Relaxed structures: Pd2Si

In Pd2Si, one Si atom in 9 (site 2 of 2) was replaced by Na, W or Re. All runs used one cell of 27 atoms, in which the atoms and the lattice relaxed.

Pd2Si (P31m), relaxed in HISS:
{"group": "P31m", "cell": {"a": 6.451, "c": 3.463}, "sites": [["Pd", "3c", 0, 0.3949, 0.9995], ["Pd", "3c", 0, 0.736, 0.4996], ["Si", "1a", 0, 0, 0.9994], ["Si", "2b", "1/3", "2/3", 0.5016]]}

Na substituting for Si (site 2 of 2) in Pd2Si (P31m), 1 in 9, relaxed in r2SCAN:
{"group": "R3", "cell": {"a": 11.379, "c": 10.44}, "sites": [["Na", "3a", 0, 0, 0.1879], ["Pd", "9b", 0.0642, 0.8886, 0.6734], ["Pd", "9b", 0.0717, 0.8349, 0.3298], ["Pd", "9b", 0.0741, 0.8542, 0.9976], ["Pd", "9b", 0.1592, 0.4075, 0.8217], ["Pd", "9b", 0.1784, 0.4315, 0.1536], ["Pd", "9b", 0.1785, 0.4186, 0.5168], ["Si", "3a", 0, 0, 0.4958], ["Si", "3a", 0, 0, 0.8686], ["Si", "9b", 0.0086, 0.6721, 0.8264], ["Si", "9b", 0.0176, 0.3382, 0.3299]]}

Na substituting for Si (site 2 of 2) in Pd2Si (P31m), 1 in 9, relaxed in PBEsol:
{"group": "R3", "cell": {"a": 11.346, "c": 10.295}, "sites": [["Na", "3a", 0, 0, 0.1835], ["Pd", "9b", 0.0633, 0.8863, 0.6714], ["Pd", "9b", 0.0721, 0.8391, 0.3308], ["Pd", "9b", 0.0738, 0.8548, 0.9988], ["Pd", "9b", 0.1608, 0.4074, 0.8225], ["Pd", "9b", 0.1784, 0.4306, 0.1545], ["Pd", "9b", 0.1786, 0.4196, 0.5163], ["Si", "3a", 0, 0, 0.4901], ["Si", "3a", 0, 0, 0.8666], ["Si", "9b", 0.0063, 0.6711, 0.8285], ["Si", "9b", 0.0168, 0.3383, 0.3305]]}

Na substituting for Si (site 2 of 2) in Pd2Si (P31m), 1 in 9, relaxed in HSE06:
{"group": "R3", "cell": {"a": 11.395, "c": 10.337}, "sites": [["Na", "3a", 0, 0, 0.5223], ["Pd", "9b", 0.0639, 0.8828, 0.0024], ["Pd", "9b", 0.0719, 0.852, 0.3326], ["Pd", "9b", 0.0729, 0.8353, 0.6637], ["Pd", "9b", 0.1597, 0.4075, 0.157], ["Pd", "9b", 0.1774, 0.4322, 0.4858], ["Pd", "9b", 0.1791, 0.4225, 0.8482], ["Si", "3a", 0, 0, 0.2006], ["Si", "3a", 0, 0, 0.8319], ["Si", "9b", 0.0063, 0.6715, 0.1623], ["Si", "9b", 0.017, 0.3398, 0.663]]}

W substituting for Si (site 2 of 2) in Pd2Si (P31m), 1 in 9, relaxed in r2SCAN:
{"group": "R3", "cell": {"a": 11.507, "c": 10.123}, "sites": [["Pd", "9b", 0.063, 0.8792, 0.9933], ["Pd", "9b", 0.0686, 0.8917, 0.3609], ["Pd", "9b", 0.0824, 0.8384, 0.6517], ["Pd", "9b", 0.1676, 0.4022, 0.178], ["Pd", "9b", 0.1756, 0.4311, 0.4716], ["Pd", "9b", 0.186, 0.4268, 0.8456], ["Si", "3a", 0, 0, 0.179], ["Si", "3a", 0, 0, 0.8088], ["Si", "9b", 0.0007, 0.6668, 0.1514], ["Si", "9b", 0.0036, 0.3134, 0.9987], ["W", "3a", 0, 0, 0.5587]]}

W substituting for Si (site 2 of 2) in Pd2Si (P31m), 1 in 9, relaxed in PBEsol:
{"group": "R3", "cell": {"a": 11.493, "c": 9.967}, "sites": [["Pd", "9b", 0.0635, 0.8782, 0.9931], ["Pd", "9b", 0.0696, 0.889, 0.3589], ["Pd", "9b", 0.0828, 0.8406, 0.6527], ["Pd", "9b", 0.169, 0.4037, 0.1766], ["Pd", "9b", 0.1775, 0.4316, 0.4723], ["Pd", "9b", 0.1855, 0.4276, 0.8456], ["Si", "3a", 0, 0, 0.1789], ["Si", "3a", 0, 0, 0.8102], ["Si", "9b", 0.0018, 0.667, 0.8212], ["Si", "9b", 0.0024, 0.3139, 0.9984], ["W", "3a", 0, 0, 0.5546]]}

W substituting for Si (site 2 of 2) in Pd2Si (P31m), 1 in 9, relaxed in HSE06:
{"group": "R3", "cell": {"a": 11.505, "c": 10.034}, "sites": [["Pd", "9b", 0.0626, 0.8781, 0.9936], ["Pd", "9b", 0.0683, 0.8878, 0.3588], ["Pd", "9b", 0.0809, 0.8377, 0.6532], ["Pd", "9b", 0.1669, 0.4037, 0.1767], ["Pd", "9b", 0.1754, 0.4313, 0.4723], ["Pd", "9b", 0.1853, 0.4271, 0.8463], ["Si", "3a", 0, 0, 0.1801], ["Si", "3a", 0, 0, 0.8057], ["Si", "9b", 0.0007, 0.6647, 0.8201], ["Si", "9b", 0.002, 0.312, 0.9986], ["W", "3a", 0, 0, 0.5551]]}

Re substituting for Si (site 2 of 2) in Pd2Si (P31m), 1 in 9, relaxed in r2SCAN:
{"group": "R3", "cell": {"a": 11.526, "c": 10.06}, "sites": [["Pd", "9b", 0.0615, 0.8796, 0.6597], ["Pd", "9b", 0.0686, 0.8891, 0.0282], ["Pd", "9b", 0.0813, 0.8362, 0.3195], ["Pd", "9b", 0.1663, 0.4027, 0.8437], ["Pd", "9b", 0.1752, 0.4315, 0.1375], ["Pd", "9b", 0.1856, 0.4272, 0.514], ["Re", "3a", 0, 0, 0.2258], ["Si", "3a", 0, 0, 0.4676], ["Si", "3a", 0, 0, 0.8483], ["Si", "9b", 0.0006, 0.6643, 0.4851], ["Si", "9b", 0.0015, 0.3101, 0.6652]]}

Re substituting for Si (site 2 of 2) in Pd2Si (P31m), 1 in 9, relaxed in PBEsol:
{"group": "R3", "cell": {"a": 11.527, "c": 9.871}, "sites": [["Pd", "9b", 0.0619, 0.8791, 0.6593], ["Pd", "9b", 0.0699, 0.8844, 0.0257], ["Pd", "9b", 0.0815, 0.8383, 0.3209], ["Pd", "9b", 0.1677, 0.4048, 0.8415], ["Pd", "9b", 0.1773, 0.4322, 0.1378], ["Pd", "9b", 0.1849, 0.4283, 0.5148], ["Re", "3a", 0, 0, 0.2199], ["Si", "3a", 0, 0, 0.4672], ["Si", "3a", 0, 0, 0.8505], ["Si", "9b", 0.0012, 0.6719, 0.8229], ["Si", "9b", 0.0233, 0.3562, 0.3313]]}

Re substituting for Si (site 2 of 2) in Pd2Si (P31m), 1 in 9, relaxed in HSE06:
{"group": "R3", "cell": {"a": 11.549, "c": 9.917}, "sites": [["Pd", "9b", 0.061, 0.8781, 0.6606], ["Pd", "9b", 0.0685, 0.883, 0.0255], ["Pd", "9b", 0.0793, 0.8351, 0.3209], ["Pd", "9b", 0.1654, 0.4055, 0.8415], ["Pd", "9b", 0.1756, 0.4328, 0.1377], ["Pd", "9b", 0.1842, 0.4278, 0.5154], ["Re", "3a", 0, 0, 0.2204], ["Si", "3a", 0, 0, 0.4644], ["Si", "3a", 0, 0, 0.8517], ["Si", "9b", 0.0036, 0.6627, 0.488], ["Si", "9b", 0.0255, 0.3576, 0.3315]]}

Re substituting for Si (site 2 of 2) in Pd2Si (P31m), 1 in 9, relaxed in HISS:
{"group": "R3", "cell": {"a": 11.525, "c": 9.871}, "sites": [["Pd", "9b", 0.0606, 0.8775, 0.9945], ["Pd", "9b", 0.0682, 0.8808, 0.3577], ["Pd", "9b", 0.0784, 0.8344, 0.6546], ["Pd", "9b", 0.1645, 0.4061, 0.1743], ["Pd", "9b", 0.1752, 0.4332, 0.4713], ["Pd", "9b", 0.1835, 0.4277, 0.8491], ["Re", "3a", 0, 0, 0.5532], ["Si", "3a", 0, 0, 0.1862], ["Si", "3a", 0, 0, 0.7968], ["Si", "9b", 0.0041, 0.6616, 0.8217], ["Si", "9b", 0.0262, 0.3574, 0.6648]]}
